Relaxed structures: SnSSe

The amount of F in a sheet of SnSSe was varied, by putting it in place of one S atom in cells of 36, 21 and 12 atoms. In each cell the atoms and the in-plane lattice relaxed.

A sheet of SnSSe, relaxed in LDA (GPAW):
3
Lattice="3.6896 0 0 -1.8448 3.1952 0 0 0 16.0775" pbc="T T F"
Se 1.845 1.065 6.516
Sn 0 2.13 8.113
S 0 0 9.559

F substituting for S in a sheet of SnSSe, 8.33% F, relaxed in LDA (GPAW):
36
Lattice="-11.0587 6.3847 0 0 -12.7695 0 0 0 16.0775" pbc="T T F"
Se 0 -8.447 6.497
Se -9.217 -5.322 6.506
Se -3.743 -2.161 6.497
Se 0 -2.126 6.506
Se -1.842 1.063 6.506
Se -7.315 4.224 6.497
Se -3.675 -8.506 6.56
Se -5.529 -5.333 6.56
Se -1.855 -5.315 6.56
Se -7.383 -2.121 6.56
Se -9.204 1.07 6.56
Se -5.53 1.051 6.56
Sn 0 -10.579 8.004
Sn -1.897 -1.095 8.004
Sn -9.161 5.289 8.004
Sn -5.525 -7.454 8.161
Sn -1.841 -7.443 8.161
Sn -7.369 -4.255 8.152
Sn -3.692 -4.258 8.161
Sn 0 -4.26 8.152
Sn -9.217 -1.058 8.161
Sn -5.534 -1.069 8.161
Sn -7.366 2.127 8.161
Sn -3.689 2.13 8.152
F 0 0 8.943
S -1.782 -9.639 9.57
S -7.457 -6.406 9.57
S -3.686 -6.385 9.62
S 0 -6.389 9.615
S -9.276 -3.254 9.57
S -5.526 -3.19 9.615
S -1.82 -3.109 9.57
S -7.372 0 9.62
S -3.602 -0.022 9.57
S -5.533 3.194 9.615
S -9.239 3.276 9.57

F substituting for S in a sheet of SnSSe, 14.3% F, relaxed in LDA (GPAW):
21
Lattice="1.8424 9.5737 0 -9.2122 -3.1912 0 0 0 16.0775" pbc="T T F"
Se -7.374 -2.132 6.549
Se -1.837 1.062 6.549
Se -3.646 4.219 6.517
Se -7.371 4.261 6.549
Se 0.012 4.307 6.517
Se -1.893 7.431 6.517
Se -5.527 1.064 6.587
Sn 0.004 2.19 8.053
Sn -5.475 5.284 8.053
Sn -1.842 5.319 8.148
Sn -0.056 8.482 8.053
Sn -5.531 -1.063 8.187
Sn -7.368 2.13 8.187
Sn -3.683 2.125 8.187
F 0 0 9.001
S -7.416 -0.048 9.62
S -3.62 -0.016 9.62
S -1.787 3.171 9.601
S -5.546 3.255 9.62
S -3.731 6.344 9.601
S -0.01 6.441 9.601

F substituting for S in a sheet of SnSSe, 25% F, relaxed in LDA (GPAW):
12
Lattice="7.3276 0 0 -3.6638 6.4544 0 0 0 16.0775" pbc="T T F"
Se 0.012 4.306 6.496
Se 3.676 4.287 6.541
Se 1.849 1.049 6.606
Se 5.504 1.049 6.606
Sn 0.012 2.26 8.138
Sn -1.814 5.351 8.104
Sn 1.839 5.351 8.104
Sn 3.676 2.159 8.219
F 3.676 6.172 9.099
S -1.846 3.344 9.646
S 1.87 3.344 9.646
S 0.012 6.399 9.612
